Relaxed structures: Ge2Si3C3Sn2

Biaxial strain was applied to Ge2Si3C3Sn2 in the (0001) plane. Positive strain is tensile. Indices refer to the conventional cell of the ordered crystal (R3m). The atoms and the rest of the lattice relaxed, so that the only stress is the imposed one.

Ge2Si3C3Sn2 (R3m), relaxed in PBEsol (VASP):
{"group": "R3m", "cell": {"a": 3.59, "c": 44.65}, "sites": [["C", "3a", 0, 0, 0.007], ["C", "3a", 0, 0, 0.3942], ["C", "3a", 0, 0, 0.6088], ["Ge", "3a", 0, 0, 0.2003], ["Ge", "3a", 0, 0, 0.7924], ["Si", "3a", 0, 0, 0.0488], ["Si", "3a", 0, 0, 0.4365], ["Si", "3a", 0, 0, 0.8451], ["Sn", "3a", 0, 0, 0.2592], ["Sn", "3a", 0, 0, 0.6577]]}

Ge2Si3C3Sn2 (R3m), -2% biaxial strain in the (0001) plane, relaxed in PBEsol (VASP):
{"group": "R3m", "cell": {"a": 3.518, "c": 45.095}, "sites": [["C", "3a", 0, 0, 0.3908], ["C", "3a", 0, 0, 0.6059], ["C", "3a", 0, 0, 0.9927], ["Ge", "3a", 0, 0, 0.2073], ["Ge", "3a", 0, 0, 0.7991], ["Si", "3a", 0, 0, 0.1553], ["Si", "3a", 0, 0, 0.564], ["Si", "3a", 0, 0, 0.9514], ["Sn", "3a", 0, 0, 0.3426], ["Sn", "3a", 0, 0, 0.7409]]}

Ge2Si3C3Sn2 (R3m), -1% biaxial strain in the (0001) plane, relaxed in PBEsol (VASP):
{"group": "R3m", "cell": {"a": 3.554, "c": 44.866}, "sites": [["C", "3a", 0, 0, 0.0072], ["C", "3a", 0, 0, 0.3941], ["C", "3a", 0, 0, 0.609], ["Ge", "3a", 0, 0, 0.2006], ["Ge", "3a", 0, 0, 0.7926], ["Si", "3a", 0, 0, 0.0487], ["Si", "3a", 0, 0, 0.4362], ["Si", "3a", 0, 0, 0.8449], ["Sn", "3a", 0, 0, 0.2591], ["Sn", "3a", 0, 0, 0.6576]]}

Ge2Si3C3Sn2 (R3m), +1% biaxial strain in the (0001) plane, relaxed in PBEsol (VASP):
{"group": "R3m", "cell": {"a": 3.626, "c": 44.471}, "sites": [["C", "3a", 0, 0, 0.3913], ["C", "3a", 0, 0, 0.6058], ["C", "3a", 0, 0, 0.9931], ["Ge", "3a", 0, 0, 0.2077], ["Ge", "3a", 0, 0, 0.7999], ["Si", "3a", 0, 0, 0.1547], ["Si", "3a", 0, 0, 0.5632], ["Si", "3a", 0, 0, 0.9512], ["Sn", "3a", 0, 0, 0.3422], ["Sn", "3a", 0, 0, 0.7408]]}

Ge2Si3C3Sn2 (R3m), +2% biaxial strain in the (0001) plane, relaxed in PBEsol (VASP):
{"group": "R3m", "cell": {"a": 3.662, "c": 44.306}, "sites": [["C", "3a", 0, 0, 0.3915], ["C", "3a", 0, 0, 0.6057], ["C", "3a", 0, 0, 0.9933], ["Ge", "3a", 0, 0, 0.2079], ["Ge", "3a", 0, 0, 0.8002], ["Si", "3a", 0, 0, 0.1545], ["Si", "3a", 0, 0, 0.5629], ["Si", "3a", 0, 0, 0.9512], ["Sn", "3a", 0, 0, 0.3422], ["Sn", "3a", 0, 0, 0.7408]]}

Ge2Si3C3Sn2 (R3m), +2% biaxial strain in the (0001) plane, other dimensions held, relaxed in PBEsol (VASP):
{"group": "R3m", "cell": {"a": 3.662, "c": 44.65}, "sites": [["C", "3a", 0, 0, 0.3913], ["C", "3a", 0, 0, 0.6056], ["C", "3a", 0, 0, 0.9932], ["Ge", "3a", 0, 0, 0.2079], ["Ge", "3a", 0, 0, 0.8002], ["Si", "3a", 0, 0, 0.1546], ["Si", "3a", 0, 0, 0.563], ["Si", "3a", 0, 0, 0.9512], ["Sn", "3a", 0, 0, 0.3422], ["Sn", "3a", 0, 0, 0.7408]]}
